Relaxed structures: WSi2

The amount of V in WSi2 was varied, by putting it in place of one W atom in cells of 27 and 15 atoms. In each cell the atoms and the lattice relaxed.

V substituting for W in WSi2 (I4/mmm), 11.1% V, relaxed in PBE (GPAW):
{"group": "I4/mmm", "cell": {"a": 9.667, "c": 7.873}, "sites": [["Si", "4e", 0, 0, 0.3307], ["Si", "16m", 0.1649, 0.1649, 0.1642], ["Si", "16n", 0, 0.3329, 0.334], ["V", "2a", 0, 0, 0], ["W", "8h", 0.1666, 0.1666, 0.5], ["W", "8i", 0, 0.3339, 0]]}

V substituting for W in WSi2 (I4/mmm), 20% V, relaxed in PBE (GPAW):
{"group": "I4/m", "cell": {"a": 7.19, "c": 7.867}, "sites": [["Si", "4e", 0, 0, 0.3306], ["Si", "16i", 0.097, 0.7039, 0.1644], ["V", "2a", 0, 0, 0], ["W", "8h", 0.1001, 0.7009, 0.5]]}
